RuRhCo6 (Pmm2)

This crystal was modelled from IrRhCo6 (Pmm2; itself made from IrCo3 by substitution) by replacing Ir by Ru.

Method
VASP relaxed the cell in PBEsol, with PBE PAW potentials (Co, Ru_pv, Rh_pv), a 500 eV cutoff, Gaussian smearing of 0.1 eV. A copy was also relaxed with the machine-learned potential SevenNet-0.

Computing times, on virtual CPUs of a shared server
Method | k-points | One run
PBEsol (VASP) | 15×5×9 | 3 min on 8 CPUs
SevenNet-0 | n/a | under 1 s on 1 CPU
One run is the wall time to compute the 8-atom cell from scratch, at fixed geometry with those k-points, plus any analysis of its bands, orbitals and charges, which differs between methods.

The density of states is a broadened average over interpolated bands, and can be 20% or more from the value at the Fermi level itself. The spins were started parallel, and another order may lie lower.

Properties
Formation energy (eV/atom): PBEsol gives 0.099, SevenNet-0 gives 0.070
Spin moment per atom (μB): PBEsol gives 1.10
Volume per atom (Å³): PBEsol gives 11.25, SevenNet-0 gives 11.79
Bulk modulus (GPa): SevenNet-0 gives 226
Density of states at E_F (states/eV per atom): PBEsol gives 1.13

It has no band gap in PBEsol, and the states at the Fermi level are mainly Co d.

Stability
At 0 K, SevenNet-0 finds no imaginary vibration in a supercell of 64 atoms. In PBEsol it is unstable against its elements.

Structure
The crystal is orthorhombic (Pmm2). Its primitive cell in extended XYZ format, in Å:
8
Lattice="2.5501 0 0 0 7.9913 0 0 0 4.4163" pbc="T T T"
Co 0 0 4.413
Co 0 1.915 1.464
Co 0 6.077 1.464
Co 1.275 0 2.205
Co 1.275 1.934 3.685
Co 1.275 6.057 3.685
Rh 1.275 3.996 2.211
Ru 0 3.996 0.009